Ba3Al2Zn (P4/mmm)

Ba3Al2Zn was modelled from Ba3Mg2Zn (P4/mmm) by replacing Mg by Al.

The geometry is from r2SCAN (our DFT code, 500 eV cutoff) under symmetry constraints. Values from the hybrid HSE06 (our DFT code) follow a separate relaxation.

Computing times, on virtual CPUs of a shared AMD EPYC server
Method | k-points | One run
r2SCAN (our DFT code) | 10×10×3 | 31 s on 1 CPU
r2SCAN+D4 (our DFT code) | 10×10×3 | 27 s on 1 CPU
HSE06 (our DFT code) | 8×8×3 | 37 s on 4 CPUs
HISS+SOC (our DFT code) | 8×8×3 | 1.9 min on 12 CPUs
One run is the wall time to compute the 6-atom cell from scratch, at fixed geometry with those k-points, plus any analysis of its bands, orbitals and charges, which differs between methods.

A machine-learned potential finds that this structure, once disturbed, distorts and gains at least 64 meV per atom. The plasma energy is the unscreened one, from the bands' slopes on the Fermi surface, which was sampled on a fine grid of its own, and not on the k-mesh. It is not the plasmon's energy, which is shifted by transitions between bands. Among metals that have been measured, Drude fits to optical data mostly come within 10% of such values for simple and noble metals. They are up to about 40% lower for transition metals and their compounds, and lower still for strongly correlated ones. The mean over directions is a root mean square. The product ρλ of resistivity and mean free path follows from the Fermi surface alone, which was sampled on a fine grid of its own, and not on the k-mesh. It assumes one mean free path λ for all electrons, and gives neither ρ nor λ by itself. The smaller it is, the less resistivity a thin film's or wire's surfaces add. As a guide to real films it is rough: among metals that have been measured, fits to resistivity against thickness match it for some, and are larger for most, at times tenfold. The mean over directions is a harmonic one. HSE06 tends to make a metal's bands too wide and its moments too large, so a GGA is often nearer to measurement.

data_Ba3Al2Zn
_symmetry_space_group_name_H-M 'P4/mmm'
_symmetry_Int_Tables_number 123
_cell_length_a 4.126
_cell_length_b 4.126
_cell_length_c 12.455
_cell_angle_alpha 90
_cell_angle_beta 90
_cell_angle_gamma 90
loop_
_atom_site_label
_atom_site_fract_x
_atom_site_fract_y
_atom_site_fract_z
Al1 0.5 0.5 0.1655
Zn1 0.5 0.5 0.5
Ba1 0 0 0
Ba2 0 0 0.3336

Method | Formation energy (eV/atom) | Volume per atom (Å³) | Drude plasma energy (mean over directions), in eV | Resistivity times mean free path, ρλ (mean over directions), in 10⁻¹⁶ Ω m²
r2SCAN | −0.087 | 35.34 | 3.89 | 17.7
HSE06 | −0.075 | 35.60 | n/a | n/a

It has no band gap in r2SCAN. It has none in HSE06 or HISS+SOC either. Local-orbital AM05 in the program SIESTA disagrees on the volume per atom, giving 32.75 Å³. PBEsol in our DFT code disagrees on the volume per atom, giving 32.79 Å³.

At 0 K, PBEsol in our DFT code finds no imaginary vibration at the zone centre, though the machine-learned potential PET-OMAD-S finds it unstable, with imaginary vibration in a supercell of 24 atoms (down to 74i cm⁻¹).